Tetragonal MgZn4Se5 from first principles

MgZn4Se5 was modelled from MgZn4O5 (I-4m2; itself made from ZnO by substitution) by replacing O by Se.

How was it computed?
We optimised the atoms and lattice with plane-wave r2SCAN, keeping the symmetry. For comparison we relaxed it with the hybrid HSE06 and PBEsol.

Computing times, on virtual CPUs of a shared AMD EPYC server
Method | k-points | One run
r2SCAN | 6×6×6 | 66 s on 1 CPU
PBEsol | 6×6×6 | 53 s on 1 CPU
r2SCAN+D4 | 6×6×6 | 64 s on 1 CPU
HSE06 | 4×4×4 | 1.8 min on 2 CPUs
One run is the wall time to compute the 10-atom cell from scratch, at fixed geometry with those k-points, plus any analysis of its bands, orbitals and charges, which differs between methods. Semilocal runs correct the energies, forces and stresses of HSE06 for a coarse k-mesh, and a single run's time leaves them out.

The HSE06 k-mesh is coarse, which can put its gap about 0.05 eV off.

Where are the atoms?
Tetragonal, I-4m2 (No. 119), with a = 4.041 Å, c = 28.676 Å
Se 4f (0, 1/2, 0.1523), 4f (1/2, 0, 0.0543), 2d (1/2, 0, 1/4)
Mg 2b (0, 0, 1/2)
Zn 4e (0, 0, 0.2989), 4e (0, 0, 0.1034)

Mg has 4 Se at 2.55 Å; Zn has 4 Se at 2.46 Å.

What does the calculation predict?
Band gap (eV): r2SCAN gives 2.08, HSE06 gives 2.53, PBEsol gives 1.43
Formation energy (eV/atom): r2SCAN gives −0.963, HSE06 gives −0.976, PBEsol gives −0.770
Volume per atom (Å³): r2SCAN gives 23.42, HSE06 gives 23.78, PBEsol gives 23.08
Mean static permittivity: r2SCAN gives 8.9, PBEsol gives 9.7
Bulk modulus (GPa): HSE06 gives 59, PBEsol gives 61
Harmonic-mean electron mass (m_e): r2SCAN gives 0.143, HSE06 gives 0.145, PBEsol gives 0.110
Harmonic-mean hole mass (m_e): r2SCAN gives 0.35, HSE06 gives 0.35, PBEsol gives 0.28
Mean electronic permittivity: r2SCAN gives 5.89, PBEsol gives 6.79
Shear modulus (GPa): HSE06 gives 26, PBEsol gives 25

In r2SCAN the gap is direct; the valence edge is mainly Se p; the conduction edge is mainly Zn s and Se s.

What is known of its stability?
At 0 K, r2SCAN finds no imaginary vibration at the zone centre.